Relaxed structures: SnSSe

In SnSSe, one S atom in 12 (site 2 of 3) was replaced by N, P or Cl. All runs used one cell of 36 atoms, in which the atoms and the lattice relaxed.

N substituting for S (site 2 of 3) in SnSSe (P3m1), 1 in 12, spin-polarized, relaxed in PBE+D3(BJ):
{"group": "P3m1", "cell": {"a": 7.49, "c": 17.662}, "sites": [["N", "1a", 0, 0, 0.6157], ["S", "1a", 0, 0, 0.9158], ["S", "1b", "1/3", "2/3", 0.0804], ["S", "3d", 0.0008, 0.5004, 0.9154], ["S", "3d", 0.334, 0.167, 0.0797], ["S", "3d", 0.5024, 0.0047, 0.5791], ["Se", "1a", 0, 0, 0.2418], ["Se", "1b", "1/3", "2/3", 0.4253], ["Se", "1b", "1/3", "2/3", 0.7482], ["Se", "3d", 0.3273, 0.1637, 0.427], ["Se", "3d", 0.3354, 0.1677, 0.7545], ["Se", "3d", 0.502, 0.004, 0.2436], ["Sn", "1c", "2/3", "1/3", 0.3382], ["Sn", "1c", "2/3", "1/3", 0.664], ["Sn", "1c", "2/3", "1/3", 0.9971], ["Sn", "3d", 0.1616, 0.3233, 0.6602], ["Sn", "3d", 0.1666, 0.3331, 0.3339], ["Sn", "3d", 0.1666, 0.3333, 0.9978]]}

P substituting for S (site 2 of 3) in SnSSe (P3m1), 1 in 12, spin-polarized, relaxed in PBE+D3(BJ):
{"group": "P3m1", "cell": {"a": 7.558, "c": 17.376}, "sites": [["P", "1a", 0, 0, 0.5714], ["S", "1a", 0, 0, 0.9155], ["S", "1b", "1/3", "2/3", 0.0812], ["S", "3d", 0.0006, 0.5003, 0.9152], ["S", "3d", 0.334, 0.167, 0.0808], ["S", "3d", 0.5036, 0.0072, 0.5761], ["Se", "1a", 0, 0, 0.2469], ["Se", "1b", "1/3", "2/3", 0.4318], ["Se", "1b", "1/3", "2/3", 0.7465], ["Se", "3d", 0.3264, 0.1632, 0.4345], ["Se", "3d", 0.3309, 0.1654, 0.7519], ["Se", "3d", 0.5015, 0.0031, 0.2486], ["Sn", "1c", "2/3", "1/3", 0.343], ["Sn", "1c", "2/3", "1/3", 0.6632], ["Sn", "1c", "2/3", "1/3", 0.9976], ["Sn", "3d", 0.1657, 0.3314, 0.6557], ["Sn", "3d", 0.1663, 0.3327, 0.34], ["Sn", "3d", 0.1666, 0.3332, 0.9981]]}

Cl substituting for S (site 2 of 3) in SnSSe (P3m1), 1 in 12, relaxed in PBE+D3(BJ):
{"group": "P3m1", "cell": {"a": 7.533, "c": 17.891}, "sites": [["Cl", "1a", 0, 0, 0.5796], ["S", "1a", 0, 0, 0.9194], ["S", "1b", "1/3", "2/3", 0.0811], ["S", "3d", 0.0044, 0.5022, 0.5834], ["S", "3d", 0.3324, 0.1662, 0.0814], ["S", "3d", 0.5005, 0.001, 0.9194], ["Se", "1a", 0, 0, 0.2405], ["Se", "1b", "1/3", "2/3", 0.4209], ["Se", "1b", "1/3", "2/3", 0.7636], ["Se", "3d", 0.0007, 0.5003, 0.2401], ["Se", "3d", 0.3321, 0.166, 0.7544], ["Se", "3d", 0.3343, 0.1671, 0.4208], ["Sn", "1c", "2/3", "1/3", 0.0012], ["Sn", "1c", "2/3", "1/3", 0.3299], ["Sn", "1c", "2/3", "1/3", 0.6629], ["Sn", "3d", 0.1665, 0.3331, 0.0004], ["Sn", "3d", 0.1667, 0.3335, 0.3306], ["Sn", "3d", 0.1741, 0.3482, 0.6698]]}
